Relaxed structures: GeSe

Biaxial strain was applied to a sheet of GeSe in its plane. Positive strain is tensile. Only the atoms relaxed in the strained cells.

A sheet of GeSe, +0.75% biaxial strain in its plane, relaxed in PBEsol (VASP):
4
Lattice="3.971 0 0 0 4.1028 0 0 0 15.7833" pbc="T T F"
Se 0.993 1.943 6.58
Ge 2.978 3.721 6.716
Ge 0.993 1.67 9.067
Se 2.978 3.995 9.204

A sheet of GeSe, +1.5% biaxial strain in its plane, relaxed in PBEsol (VASP):
4
Lattice="4.0005 0 0 0 4.1333 0 0 0 15.7833" pbc="T T F"
Se 1 1.969 6.589
Ge 3 3.738 6.712
Ge 1 1.671 9.071
Se 3 4.035 9.194

A sheet of GeSe, +3% biaxial strain in its plane, relaxed in PBEsol (VASP):
4
Lattice="4.0596 0 0 0 4.1944 0 0 0 15.7833" pbc="T T F"
Se 1.015 2.021 6.606
Ge 3.045 3.769 6.705
Ge 1.015 1.672 9.078
Se 3.045 4.119 9.177
